Relaxed structures: GaAl2N2P

One point defect at a time was put into GaAl2N2P: Al vacancy (site 2 of 4); P vacancy (next to 3 Al and 1 Ga). The perfect cell has 24 atoms. Its lattice was held, and the atoms relaxed.

A neutral Al vacancy (site 2 of 4) in GaAl2N2P (P1), 24-atom cell, spin-polarized, relaxed in r2SCAN:
23
Lattice="0.0145 3.368 5.5152 -0.0145 3.368 -5.5152 -8.8181 -1.684 -0.0236" pbc="T T T"
N -6.822 1.673 -4.809
Al -6.721 1.745 -2.959
Al -1.303 1.737 -2.83
P -4.594 4.502 -2.164
P -4.615 2.231 -2.144
P -7.88 -0.02 -2.048
P -8.048 3.356 -2.025
N -1.783 3.368 -1.986
Ga -2.093 0 -0.102
Ga -1.973 3.374 -0.035
N -4.052 0 0.141
Al -4.876 1.704 0.182
Al -4.873 5.033 0.168
Ga -7.909 -0.016 0.261
Ga -7.911 3.375 0.284
N -1.136 1.648 0.731
N -6.821 1.685 0.703
N -3.942 3.373 0.778
N -1.131 5.091 0.75
Al -6.696 1.6 2.546
Al -3.67 3.409 2.635
Al -1.374 1.636 2.664
N -1.952 3.383 3.323

A neutral Al vacancy (site 2 of 4) in GaAl2N2P (P1), 24-atom cell, spin-polarized, relaxed in PBEsol:
23
Lattice="0.0209 3.3623 5.5145 -0.021 3.3623 -5.5145 -8.8178 -1.6811 -0.034" pbc="T T T"
N -6.83 1.67 -4.82
Al -6.707 1.738 -2.959
Al -1.321 1.737 -2.835
P -4.585 2.237 -2.155
P -4.569 4.492 -2.177
P -7.895 -0.016 -2.052
P -8.054 3.344 -2.031
N -1.801 3.362 -1.984
Ga -2.084 0 -0.115
Ga -1.978 3.368 -0.036
N -4.05 0.002 0.107
Al -4.88 1.707 0.178
Al -4.876 5.02 0.162
Ga -7.91 -0.015 0.263
Ga -7.914 3.368 0.285
N -1.138 1.644 0.724
N -6.824 1.683 0.695
N -1.135 5.084 0.743
N -3.939 3.368 0.773
Al -6.682 1.601 2.549
Al -3.68 3.398 2.646
Al -1.383 1.63 2.658
N -1.943 3.375 3.326

A neutral P vacancy (next to 3 Al and 1 Ga) in GaAl2N2P (P1), 24-atom cell, relaxed in r2SCAN:
23
Lattice="0.0145 3.368 5.5152 -0.0145 3.368 -5.5152 -8.8181 -1.684 -0.0236" pbc="T T T"
N -6.809 1.723 -4.803
Al -1.222 1.685 -2.924
Al -6.979 1.929 -2.945
Al -3.632 3.406 -2.917
N -1.874 3.416 -2.207
P -7.942 -0.008 -2.115
P -4.853 1.714 -2.039
Ga -1.967 -0.006 -0.105
Ga -1.969 3.381 -0.1
Ga -7.768 3.367 0.029
Ga -7.832 -0.005 0.173
Al -4.854 1.676 0.299
Al -4.85 5.059 0.33
N -1.1 5.054 0.636
N -3.848 0.011 0.706
N -6.792 1.642 0.696
N -1.058 1.689 0.68
N -3.869 3.357 0.713
Al -6.992 1.421 2.552
Al -1.106 1.697 2.612
Al -3.691 3.331 2.598
N -1.913 3.335 3.306
P -4.908 1.647 3.51

A neutral P vacancy (next to 3 Al and 1 Ga) in GaAl2N2P (P1), 24-atom cell, relaxed in PBEsol:
23
Lattice="0.0209 3.3623 5.5145 -0.021 3.3623 -5.5145 -8.8178 -1.6811 -0.034" pbc="T T T"
N -6.827 1.721 -4.815
Al -1.23 1.683 -2.929
Al -6.99 1.946 -2.946
Al -3.63 3.409 -2.921
N -1.869 3.412 -2.201
P -7.94 -0.008 -2.14
P -4.858 1.71 -2.047
Ga -1.963 -0.001 -0.114
Ga -1.964 3.372 -0.109
Ga -7.84 -0.007 0.143
Ga -7.777 3.36 0.067
Al -4.854 1.672 0.3
Al -4.849 5.051 0.341
N -1.083 5.046 0.621
N -3.84 0.012 0.695
N -6.803 1.636 0.678
N -1.05 1.686 0.673
N -3.86 3.35 0.701
Al -7.001 1.398 2.545
Al -1.089 1.697 2.614
Al -3.685 3.317 2.593
N -1.905 3.331 3.311
P -4.921 1.645 3.512
